Relaxed structures: SnGeSi6

In SnGeSi6, every Sn atom was replaced by C or Pb. Each began in the structure of SnGeSi6, and the atoms and the lattice relaxed within its symmetry.

PbGeSi6 (Amm2), relaxed in PBEsol (Quantum ESPRESSO):
{"group": "Amm2", "cell": {"a": 3.961, "b": 7.967, "c": 11.313}, "sites": [["Ge", "2b", 0.5, 0, 0.749], ["Pb", "2b", 0.5, 0, 0.2492], ["Si", "2a", 0, 0, 0.393], ["Si", "2a", 0, 0, 0.8767], ["Si", "4d", 0, 0.2494, 0.0001], ["Si", "4e", 0.5, 0.2374, 0.6159]]}
